Relaxed structures: SnGeSi6

Shear strain was applied to SnGeSi6 between [010] and [001]. The strain is the decrease of the right angle between them, in hundredths of a radian. Indices refer to the conventional cell of the ordered crystal (Pmm2). On the tetragonal axes of the simpler crystal in which Si and Ge aren't told apart, [001] is of the type <001> and [010] is of the type <100>. Only the atoms relaxed in the strained cells.

SnGeSi6 (Pmm2), relaxed in HSE06 (our DFT code):
{"group": "Pmm2", "cell": {"a": 3.957, "b": 3.957, "c": 11.246}, "sites": [["Ge", "1a", 0, 0, 0.2444], ["Si", "1a", 0, 0, 0.7683], ["Si", "1b", 0, 0.5, 0.3676], ["Si", "1b", 0, 0.5, 0.885], ["Si", "1c", 0.5, 0, 0.1213], ["Si", "1d", 0.5, 0.5, 0.0035], ["Si", "1d", 0.5, 0.5, 0.4838], ["Sn", "1c", 0.5, 0, 0.6261]]}

SnGeSi6 (Pmm2), relaxed in vdW-DF2 (VASP):
{"group": "Pmm2", "cell": {"a": 4.055, "b": 4.056, "c": 11.545}, "sites": [["Ge", "1a", 0, 0, 0.2439], ["Si", "1a", 0, 0, 0.7694], ["Si", "1b", 0, 0.5, 0.3681], ["Si", "1b", 0, 0.5, 0.8854], ["Si", "1c", 0.5, 0, 0.1199], ["Si", "1d", 0.5, 0.5, 0.0031], ["Si", "1d", 0.5, 0.5, 0.4836], ["Sn", "1c", 0.5, 0, 0.6266]]}

SnGeSi6 (Pmm2), +1.5% shear strain between [010] and [001], relaxed in HSE06 (our DFT code):
{"group": "Pm", "cell": {"a": 3.957, "b": 3.957, "c": 11.246, "beta": 90.86}, "sites": [["Ge", "1a", 0.0011, 0, 0.7557], ["Si", "1a", 0.0033, 0, 0.2317], ["Si", "1a", 0.4983, 0, 0.6324], ["Si", "1a", 0.5008, 0, 0.115], ["Si", "1b", 0.5001, 0.5, 0.5162], ["Si", "1b", 0.5012, 0.5, 0.9965], ["Si", "1b", 0.9987, 0.5, 0.8787], ["Sn", "1b", 0.9965, 0.5, 0.3739]]}

SnGeSi6 (Pmm2), +1.5% shear strain between [010] and [001], relaxed in PBEsol (our DFT code):
{"group": "Pm", "cell": {"a": 3.952, "b": 3.952, "c": 11.221, "beta": 90.86}, "sites": [["Ge", "1a", 0.0013, 0, 0.7557], ["Si", "1a", 0.0041, 0, 0.2313], ["Si", "1a", 0.4983, 0, 0.6327], ["Si", "1a", 0.5014, 0, 0.1148], ["Si", "1b", 0.4996, 0.5, 0.5166], ["Si", "1b", 0.5011, 0.5, 0.9964], ["Si", "1b", 0.9984, 0.5, 0.8787], ["Sn", "1b", 0.9958, 0.5, 0.3739]]}

SnGeSi6 (Pmm2), +1.5% shear strain between [010] and [001], relaxed in r2SCAN (our DFT code):
{"group": "Pm", "cell": {"a": 3.959, "b": 3.959, "c": 11.254, "beta": 90.86}, "sites": [["Ge", "1a", 0.0011, 0, 0.7557], ["Si", "1a", 0.0034, 0, 0.2315], ["Si", "1a", 0.4984, 0, 0.6327], ["Si", "1a", 0.501, 0, 0.1148], ["Si", "1b", 0.4999, 0.5, 0.5166], ["Si", "1b", 0.5012, 0.5, 0.9962], ["Si", "1b", 0.9987, 0.5, 0.8784], ["Sn", "1b", 0.9964, 0.5, 0.374]]}

SnGeSi6 (Pmm2), +1.5% shear strain between [010] and [001], relaxed in LDA (CP2K):
{"group": "Pm", "cell": {"a": 3.916, "b": 3.915, "c": 11.098, "beta": 90.86}, "sites": [["Ge", "1a", 0.0012, 0, 0.7553], ["Si", "1a", 0.0035, 0, 0.2327], ["Si", "1a", 0.4985, 0, 0.6323], ["Si", "1a", 0.5009, 0, 0.1154], ["Si", "1b", 0.4999, 0.5, 0.5155], ["Si", "1b", 0.5011, 0.5, 0.9965], ["Si", "1b", 0.9985, 0.5, 0.8782], ["Sn", "1b", 0.9965, 0.5, 0.374]]}

SnGeSi6 (Pmm2), +3% shear strain between [010] and [001], relaxed in HSE06 (our DFT code):
{"group": "Pm", "cell": {"a": 3.958, "b": 3.957, "c": 11.247, "beta": 91.72}, "sites": [["Ge", "1a", 0.0022, 0, 0.7557], ["Si", "1a", 0.0066, 0, 0.2318], ["Si", "1a", 0.4967, 0, 0.6324], ["Si", "1a", 0.5016, 0, 0.115], ["Si", "1b", 0.5002, 0.5, 0.5162], ["Si", "1b", 0.5024, 0.5, 0.9965], ["Si", "1b", 0.9974, 0.5, 0.8787], ["Sn", "1b", 0.993, 0.5, 0.3738]]}

SnGeSi6 (Pmm2), +3% shear strain between [010] and [001], relaxed in PBEsol (our DFT code):
{"group": "Pm", "cell": {"a": 3.953, "b": 3.952, "c": 11.221, "beta": 91.72}, "sites": [["Ge", "1a", 0.0025, 0, 0.7558], ["Si", "1a", 0.0082, 0, 0.2314], ["Si", "1a", 0.4967, 0, 0.6326], ["Si", "1a", 0.5029, 0, 0.1148], ["Si", "1b", 0.4991, 0.5, 0.5166], ["Si", "1b", 0.5022, 0.5, 0.9964], ["Si", "1b", 0.9968, 0.5, 0.8787], ["Sn", "1b", 0.9916, 0.5, 0.3738]]}

SnGeSi6 (Pmm2), +3% shear strain between [010] and [001], relaxed in r2SCAN (our DFT code):
{"group": "Pm", "cell": {"a": 3.96, "b": 3.959, "c": 11.255, "beta": 91.72}, "sites": [["Ge", "1a", 0.0021, 0, 0.7557], ["Si", "1a", 0.0068, 0, 0.2316], ["Si", "1a", 0.4967, 0, 0.6327], ["Si", "1a", 0.5019, 0, 0.1148], ["Si", "1b", 0.4999, 0.5, 0.5166], ["Si", "1b", 0.5024, 0.5, 0.9963], ["Si", "1b", 0.9974, 0.5, 0.8784], ["Sn", "1b", 0.9928, 0.5, 0.3739]]}

SnGeSi6 (Pmm2), +3% shear strain between [010] and [001], relaxed in LDA (CP2K):
{"group": "Pm", "cell": {"a": 3.916, "b": 3.915, "c": 11.099, "beta": 91.72}, "sites": [["Ge", "1a", 0.0024, 0, 0.7554], ["Si", "1a", 0.0069, 0, 0.2328], ["Si", "1a", 0.4969, 0, 0.6323], ["Si", "1a", 0.5018, 0, 0.1154], ["Si", "1b", 0.4999, 0.5, 0.5155], ["Si", "1b", 0.5022, 0.5, 0.9965], ["Si", "1b", 0.997, 0.5, 0.8782], ["Sn", "1b", 0.9929, 0.5, 0.3739]]}

SnGeSi6 (Pmm2), +4.5% shear strain between [010] and [001], relaxed in HSE06 (our DFT code):
{"group": "Pm", "cell": {"a": 3.958, "b": 3.957, "c": 11.249, "beta": 92.58}, "sites": [["Ge", "1a", 0.0032, 0, 0.7557], ["Si", "1a", 0.0099, 0, 0.2319], ["Si", "1a", 0.495, 0, 0.6323], ["Si", "1a", 0.5024, 0, 0.115], ["Si", "1b", 0.5002, 0.5, 0.5163], ["Si", "1b", 0.5036, 0.5, 0.9966], ["Si", "1b", 0.9961, 0.5, 0.8786], ["Sn", "1b", 0.9895, 0.5, 0.3737]]}

SnGeSi6 (Pmm2), +4.5% shear strain between [010] and [001], relaxed in PBEsol (our DFT code):
{"group": "Pm", "cell": {"a": 3.953, "b": 3.952, "c": 11.223, "beta": 92.58}, "sites": [["Ge", "1a", 0.0038, 0, 0.7559], ["Si", "1a", 0.0122, 0, 0.2315], ["Si", "1a", 0.495, 0, 0.6326], ["Si", "1a", 0.5042, 0, 0.1148], ["Si", "1b", 0.4988, 0.5, 0.5166], ["Si", "1b", 0.5034, 0.5, 0.9965], ["Si", "1b", 0.9952, 0.5, 0.8787], ["Sn", "1b", 0.9875, 0.5, 0.3736]]}

SnGeSi6 (Pmm2), +4.5% shear strain between [010] and [001], relaxed in r2SCAN (our DFT code):
{"group": "Pm", "cell": {"a": 3.96, "b": 3.959, "c": 11.256, "beta": 92.58}, "sites": [["Ge", "1a", 0.0032, 0, 0.7558], ["Si", "1a", 0.0103, 0, 0.2317], ["Si", "1a", 0.4951, 0, 0.6326], ["Si", "1a", 0.5028, 0, 0.1148], ["Si", "1b", 0.4998, 0.5, 0.5166], ["Si", "1b", 0.5036, 0.5, 0.9963], ["Si", "1b", 0.9961, 0.5, 0.8784], ["Sn", "1b", 0.9891, 0.5, 0.3738]]}

SnGeSi6 (Pmm2), +4.5% shear strain between [010] and [001], relaxed in vdW-DF2 (VASP):
{"group": "Pm", "cell": {"a": 4.057, "b": 4.056, "c": 11.548, "beta": 92.58}, "sites": [["Ge", "1a", 0.0028, 0, 0.7562], ["Si", "1a", 0.0091, 0, 0.2307], ["Si", "1a", 0.4963, 0, 0.6318], ["Si", "1a", 0.5032, 0, 0.1145], ["Si", "1b", 0.4994, 0.5, 0.5165], ["Si", "1b", 0.5023, 0.5, 0.997], ["Si", "1b", 0.9964, 0.5, 0.8801], ["Sn", "1b", 0.9904, 0.5, 0.3732]]}

SnGeSi6 (Pmm2), +4.5% shear strain between [010] and [001], relaxed in LDA (CP2K):
{"group": "Pm", "cell": {"a": 3.916, "b": 3.915, "c": 11.1, "beta": 92.58}, "sites": [["Ge", "1a", 0.0035, 0, 0.7554], ["Si", "1a", 0.0104, 0, 0.2329], ["Si", "1a", 0.4953, 0, 0.6322], ["Si", "1a", 0.5026, 0, 0.1154], ["Si", "1b", 0.4998, 0.5, 0.5155], ["Si", "1b", 0.5034, 0.5, 0.9966], ["Si", "1b", 0.9955, 0.5, 0.8782], ["Sn", "1b", 0.9894, 0.5, 0.3738]]}
